Crystal record: Sn4O7Te (Pmm2)

Sn4O7Te was modelled from Zr4O7S (Pmm2; itself made from ZrO2 by substitution) by replacing S by Te, then replacing Zr by Sn.

How was it computed?
We optimised the atoms and lattice with plane-wave PBEsol, keeping the symmetry. For comparison we relaxed it with the machine-learned potential MACE-MPA-0.

Computing times, on virtual CPUs of a shared Intel Xeon (Granite Rapids) server
Method | k-points | One run
PBEsol | 8×9×3 | 2.4 min on 1 CPU
r2SCAN | 8×9×3 | 82 s on 1 CPU
HSEsol | 5×5×1 | 4 min on 1 CPU
MACE-MPA-0 | n/a | under 1 s on 1 CPU
One run is the wall time to compute the 12-atom cell from scratch, at fixed geometry with those k-points, plus any analysis of its bands, orbitals and charges, which differs between methods.

A machine-learned potential finds that this structure, once disturbed, distorts and gains at least 37 meV per atom. The density of states is a broadened average over interpolated bands, and can be 20% or more from the value at the Fermi level itself.

Where are the atoms?
The crystal is orthorhombic (Pmm2). Its primitive cell in POSCAR format:
Sn4O7Te
1.0
3.9364 0 0
0 0 3.2846
0 -14.0706 0
O Te Sn
7 1 4
Direct
0 0.5 0.2006
0 0.5 0.3966
0.5 0 0.3379
0.5 0 0.1427
0 0.5 0.5874
0 0.5 0.0065
0.5 0 0.5379
0.5 0 0.8214
0 0 0.0879
0.5 0.5 0.2589
0 0 0.4753
0.5 0.5 0.647

What is known of its stability?
At 0 K, MACE-MPA-0 finds it unstable, with imaginary vibration at the zone centre (down to 29i cm⁻¹).

What does the calculation predict?
Formation energy (eV/atom): PBEsol gives −1.322, MACE-MPA-0 gives −1.423
Volume per atom (Å³): PBEsol gives 15.16, MACE-MPA-0 gives 15.69
Density of states within 0.4 eV of E_F (states/eV per atom): PBEsol gives 0.14

It has no band gap in PBEsol, and the states at the Fermi level are mainly Te p and Sn s.